InBSbAs (Pmm2)

This crystal was built from InGaPAs (Pmm2; itself made from GaP by substitution) by replacing P by Sb, then replacing Ga by B.

The geometry is from PBE (VASP, 520 eV cutoff) under symmetry constraints.

Computing times, on virtual CPUs of a shared server
Method | k-points | One run
PBE (VASP) | 9×9×6 | not given
r2SCAN (GPAW) | 9×9×6 | 2.5 min on 4 CPUs
HSEsol (VASP) | 5×5×4 | not given
One run is the wall time to compute the 4-atom cell from scratch, at fixed geometry with those k-points, plus any analysis of its bands, orbitals and charges, which differs between methods.

The cell's proportions changed by 40% as it relaxed. The density of states is a broadened average over interpolated bands, and can be 20% or more from the value at the Fermi level itself. The Fermi velocity is from interpolated bands, which at times puts it 10 to 20% too low.

The crystal is orthorhombic, Pmm2 (No. 25), with a = 3.409 Å, b = 4.074 Å, c = 6.793 Å. Its sites are Sb 1c (1/2, 0, 0.333); B 1d (1/2, 1/2, 0.521); As 1b (0, 1/2, 0.691); In 1a (0, 0, 0.955).

At 0 K, PBE finds it unstable against strain. In PBE it is unstable against its elements.

Formation energy (eV/atom): PBE gives 0.288
Volume per atom (Å³): PBE gives 23.59
Density of states at E_F (states/eV per atom): PBE gives 0.52
Highest phonon at Γ (cm⁻¹): PBE gives 602
Mean Fermi velocity (10⁵ m/s): PBE gives 6.0

It has no band gap in PBE. The machine-learned potential PET-MAD-S 1.6 has no result, as it relaxes the crystal to another structure.